Relaxed structures: IrPt

In IrPt, every Ir atom was replaced by Co, Ni or Rh. Each began in the structure of IrPt, and the atoms and the lattice relaxed within its symmetry.

NiPt (R-3m), held on the lattice of IrPt, spin-polarized, relaxed in LDA (VASP):
{"group": "R-3m", "cell": {"a": 2.741, "c": 13.279}, "sites": [["Ni", "3a", 0, 0, 0], ["Pt", "3b", 0, 0, 0.5]]}
